Crystal record: VWGe (P-62m)

VWGe was modelled from TiWGe (P-62m; itself made from TiCoSi by substitution) by replacing Ti by V.

r2SCAN: meta-GGA DFT (our DFT code), gave the structure
PBEsol: plane-wave DFT (our DFT code), relaxed for itself

Computing times, on virtual CPUs of a shared Intel Xeon server
Method | k-points | One run
r2SCAN (our DFT code) | 5×5×10 | 2 min on 1 CPU
PBEsol (our DFT code) | 5×5×10 | 63 s on 1 CPU
revTPSS (VASP) | 5×5×10 | not given
HSE06 (our DFT code) | 5×5×10 | 3.3 min on 6 CPUs
HSE03 (our DFT code) | 5×5×10 | 3.6 min on 6 CPUs
One run is the wall time to compute the 9-atom cell from scratch, at fixed geometry with those k-points, plus any analysis of its bands, orbitals and charges, which differs between methods.

The resistivity is only the part that phonons cause in a perfect, ordered crystal, by the Boltzmann equation with harmonic phonons and no thermal expansion. In tests, half of 74 compounds measured 1.1 to 2 times r2SCAN's value, or 1.2 to 2.1 times PBEsol's, in part from their defects. A quarter measured more, carbides often several times as much, and a few about a third less than was computed. Spin-orbit coupling is left out, and can matter with W: in tests with Ta, W, Re, Ir and Pt, leaving it out put the resistivity 4 to 36% low. With a mean free path under about 3 nm a real metal's resistivity begins to saturate. That is left out, and may be why PBEsol puts titanium's and vanadium's about 25% high. Vanadium's is 60% high in r2SCAN, which makes its coupling too strong. The mean over directions is the inverse of the mean conductivity, and is near a polycrystal's value.

The crystal is hexagonal (P-62m). Its primitive cell in extended XYZ format, in Å:
9
Lattice="6.9567 0 0 -3.4784 6.0247 0 0 0 3.1604" pbc="T T T"
V 2.097 3.632 1.58
V 2.763 0 1.58
V -1.381 2.393 1.58
Ge 3.478 2.008 0
Ge 0 4.016 0
Ge 0 0 1.58
W 5.066 0 0
W 0.945 1.638 0
W -2.533 4.387 0

Formation energy (eV/atom): r2SCAN gives −0.008, PBEsol gives −0.048
Volume per atom (Å³): r2SCAN gives 14.72, PBEsol gives 14.50
Resistivity from phonons at 300 K (mean over directions), in μΩ cm: PBEsol gives 146
Bulk modulus (GPa): PBEsol gives 226

It has no band gap in r2SCAN, and the states at the Fermi level are mainly V d and W d. It has none in HSE06 or HSE03 either.

At 0 K, r2SCAN finds no imaginary vibration in a supercell of 144 atoms.